Mg4ZnSe5 (I-4m2)

The starting structure is that of CdHg4Se5 (I-4m2), with Hg replaced by Mg and Cd replaced by Zn.

How was it computed?
We optimised the atoms and lattice with plane-wave r2SCAN in VASP, keeping the symmetry. We then ran the hybrid HSE06 (VASP) on the result.

Computing times, on virtual CPUs of a shared Intel Xeon server
Method | k-points | One run
r2SCAN (VASP) | 6×6×6 | 3.9 min on 2 CPUs
mBJ (VASP) | 6×6×6 | 4.4 min on 1 CPU
SCAN+rVV10 (VASP) | 6×6×6 | 4 min on 4 CPUs
DD-RSH-CAM (VASP) | 3×3×3 | 7.5 min on 1 CPU
HSE06 (VASP) | 4×4×4 | 4.2 min on 12 CPUs
One run is the wall time to compute the 10-atom cell from scratch, at fixed geometry with those k-points, plus any analysis of its bands, orbitals and charges, which differs between methods. One run of DD-RSH-CAM (VASP) leaves out the run for its permittivity. Semilocal runs correct the energies, forces and stresses of HSE06 (VASP) for a coarse k-mesh, and a single run's time leaves them out.

For the thermal conductivity, force constants were fitted to randomly displaced supercells, with k-meshes of their own, for the phonons' Boltzmann equation with three-phonon, four-phonon and isotope scattering. The crystal is perfect, ordered and at its 0 K volume, and conduction and scattering by electrons are left out. With r2SCAN or PBEsol, half of about 90 measured crystals came within a fifth and nine in ten within a factor of 2, not counting the softest and most anharmonic, for which no value is given. Where no program gave Born charges under r2SCAN, PBEsol's were used, which in eleven tests changed a value by up to 4%. A random alloy can conduct several times less than an ordered one, and tens of times less if its masses differ widely. A learned potential lacks long-range dipole forces, and is typically 10 to 25% from DFT. The HSE06 k-mesh is coarse, which can put its gap about 0.05 eV off.

Where are the atoms?
{"space_group": "I-4m2 (No. 119)", "abc_angstrom": [4.154, 4.154, 29.507], "angles": [90, 90, 90], "sites": [["Mg", "4e", 0, 0, 0.097], ["Mg", "4e", 0, 0, 0.301], ["Zn", "2b", 0, 0, 0.5], ["Se", "2c", 0, 0.5, 0.25], ["Se", "4f", 0.5, 0, 0.148], ["Se", "4f", 0, 0.5, 0.0461]]}

What does the calculation predict?
Property | r2SCAN | HSE06
Band gap (eV) | 2.87 | 3.28
Formation energy (eV/atom) | −1.338 | n/a
Volume per atom (Å³) | 25.46 | n/a
Mean lattice thermal conductivity at 300 K (W/(m K)) | 14.6 | n/a

In r2SCAN the gap is direct; the valence edge is mainly Se p. The hybrid DD-RSH-CAM in the program VASP disagrees on the band gap, giving 4.15 eV. PBEsol in the program VASP disagrees on the mean lattice thermal conductivity at 300 K, giving 10.8 W/(m K).

What is known of its stability?
At 0 K, PBEsol in the program VASP finds no imaginary vibration at the zone centre.